Crystal record: Ag5Cu2 (I4/mmm)

The starting structure is a calculated one from the Open Quantum Materials Database.

How was it computed?
r2SCAN: meta-GGA DFT (our DFT code), gave the structure
PBEsol: plane-wave DFT (our DFT code), relaxed for itself
PET-MAD-S 1.6: machine-learned potential, relaxed for itself

Computing times, on virtual CPUs of a shared AMD EPYC server
Method | k-points | One run
r2SCAN (our DFT code) | 13×13×13 | 71 s on 2 CPUs
r2SCAN (VASP) | 13×13×13 | not given
PBEsol (our DFT code) | 13×13×13 | 83 s on 1 CPU
rMS-RPBEl (VASP) | 13×13×13 | not given
r2SCAN+SOC (our DFT code) | 13×13×13 | 2.3 min on 4 CPUs
PET-MAD-S 1.6 | n/a | under 1 s on 1 CPU
One run is the wall time to compute the 7-atom cell from scratch, at fixed geometry with those k-points, plus any analysis of its bands, orbitals and charges, which differs between methods.

The density of states is a broadened average over interpolated bands, and can be 20% or more from the value at the Fermi level itself.

Where are the atoms?
data_Ag5Cu2
_symmetry_space_group_name_H-M 'I4/mmm'
_symmetry_Int_Tables_number 139
_cell_length_a 2.88
_cell_length_b 2.88
_cell_length_c 26.376
_cell_angle_alpha 90
_cell_angle_beta 90
_cell_angle_gamma 90
loop_
_atom_site_label
_atom_site_fract_x
_atom_site_fract_y
_atom_site_fract_z
Cu1 0 0 0.2759
Ag1 0 0 0
Ag2 0 0 0.1577
Ag3 0 0 0.4212

What does the calculation predict?
Property | Method and value
Formation energy (eV/atom) | r2SCAN gives 0.044, PBEsol gives 0.039, PET-MAD-S 1.6 gives 0.046
Volume per atom (Å³) | r2SCAN gives 15.63, PBEsol gives 15.15, PET-MAD-S 1.6 gives 15.68
Bulk modulus (GPa) | PBEsol gives 129, PET-MAD-S 1.6 gives 95
Density of states at E_F (states/eV per atom) | r2SCAN gives 0.27, PBEsol gives 0.28
Shear modulus (GPa) | PBEsol gives 37, PET-MAD-S 1.6 gives 32
Debye temperature from elasticity (K) | PBEsol gives 257, PET-MAD-S 1.6 gives 238
Highest phonon at Γ (cm⁻¹) | PBEsol gives 220, PET-MAD-S 1.6 gives 205

It has no band gap in r2SCAN.

What is known of its stability?
At 0 K, PBEsol finds no imaginary vibration at the zone centre. In r2SCAN it is unstable against its elements.